Relaxed structures: TbPtSb

Films of TbPtSb with (110) faces were cut to different thicknesses. Each has the bulk's composition, and bare surfaces. The in-plane lattice was held at the bulk's, and all atoms relaxed.

TbPtSb (F-43m), spin-polarized, relaxed in r2SCAN-L (VASP):
{"group": "F-43m", "cell": {"a": 6.643}, "sites": [["Pt", "4c", 0.25, 0.25, 0.25], ["Sb", "4b", 0, 0, 0.5], ["Tb", "4a", 0, 0, 0]]}

The (110) surface of TbPtSb (F-43m), 4.6 Å film, spin-polarized, relaxed in PBEsol (our DFT code):
6
Lattice="6.5386 0 0 0 4.6235 0 0 0 15.3127" pbc="T T F"
Tb 3.258 2.312 6.474
Sb 6.501 2.312 6.461
Pt 4.953 0 6.723
Pt 1.683 2.312 8.59
Tb 6.527 0 8.839
Sb 3.232 0 8.852
